Relaxed structures: Si3Ge2Sn

Films of Si3Ge2Sn with (100) faces were cut to different thicknesses. Hydrogen caps every broken bond. Indices refer to the conventional cell of the ordered crystal (Imm2). On the tetragonal axes of the simpler crystal in which Si and Ge aren't told apart, (100) is of the type {100}. The in-plane lattice was held at the bulk's, and all atoms relaxed.

The (100) surface of Si3Ge2Sn (Imm2), 4.0 Å film, hydrogen-capped, relaxed in PBEsol (VASP):
24
Lattice="17.0925 0 0 0 4.0255 0 0 0 17.765" pbc="T T F"
H 5.286 0 6.395
H 1.909 2.013 6.597
H 16.546 0 6.651
H 7.673 2.013 6.721
H 13.466 2.013 6.68
H 10.82 0 6.765
Sn 4.31 0 7.816
Si 2.771 2.013 7.831
Si 15.653 0 7.866
Si 14.381 2.013 7.877
Ge 9.916 0 8.019
Ge 8.542 2.013 8
Ge 1.369 2.013 9.746
Ge 17.088 0 9.765
Si 5.835 0 9.888
Si 11.317 0 9.934
Si 7.107 2.013 9.899
Sn 12.857 2.013 9.949
H 16.219 0 11.044
H 2.274 2.013 11
H 4.92 0 11.085
H 8 2.013 11.114
H 10.455 0 11.168
H 13.832 2.013 11.37

The (100) surface of Si3Ge2Sn (Imm2), 6.0 Å film, hydrogen-capped, relaxed in PBEsol (VASP):
30
Lattice="17.0925 0 0 0 4.0255 0 0 0 19.7762" pbc="T T F"
H 5.163 0 6.383
H 13.588 2.013 6.583
H 10.803 0 6.693
H 16.683 0 6.743
H 1.811 2.013 6.723
H 7.655 2.013 6.695
Sn 4.253 0 7.849
Si 14.439 2.013 7.828
Si 15.711 0 7.897
Si 2.711 2.013 7.932
Ge 9.919 0 7.964
Ge 8.54 2.013 7.966
Si 5.834 0 9.888
Si 11.32 0 9.888
Ge 17.032 0 9.888
Ge 1.354 2.013 9.888
Si 7.124 2.013 9.888
Sn 12.883 2.013 9.888
Ge 9.919 0 11.812
Si 2.711 2.013 11.844
Ge 8.54 2.013 11.81
Sn 4.253 0 11.927
Si 15.711 0 11.879
Si 14.439 2.013 11.948
H 16.683 0 13.033
H 10.803 0 13.084
H 1.811 2.013 13.053
H 7.655 2.013 13.081
H 13.588 2.013 13.193
H 5.163 0 13.394

The (100) surface of Si3Ge2Sn (Imm2), 8.0 Å film, hydrogen-capped, relaxed in PBEsol (VASP):
36
Lattice="17.0925 0 0 0 4.0255 0 0 0 21.7874" pbc="T T F"
H 5.046 0 6.318
H 13.69 2.013 6.565
H 10.829 0 6.681
H 7.672 2.013 6.654
H 16.759 0 6.832
H 1.715 2.013 6.793
Sn 4.194 0 7.82
Si 14.491 2.013 7.843
Ge 9.926 0 7.941
Ge 8.55 2.013 7.93
Si 15.759 0 7.962
Si 2.657 2.013 7.969
Si 5.825 0 9.817
Si 7.114 2.013 9.838
Si 11.313 0 9.876
Sn 12.879 2.013 9.861
Ge 17.039 0 9.988
Ge 1.366 2.013 9.976
Ge 9.913 0 11.811
Ge 8.492 2.013 11.799
Sn 4.332 0 11.927
Si 15.661 0 11.95
Si 2.766 2.013 11.911
Si 14.372 2.013 11.97
Si 11.203 0 13.818
Ge 1.38 2.013 13.847
Si 7.213 2.013 13.825
Ge 0.004 0 13.857
Si 5.945 0 13.944
Sn 12.741 2.013 13.968
H 10.261 0 14.994
H 8.213 2.013 14.955
H 16.219 0 15.134
H 2.282 2.013 15.106
H 5.144 0 15.222
H 13.592 2.013 15.469
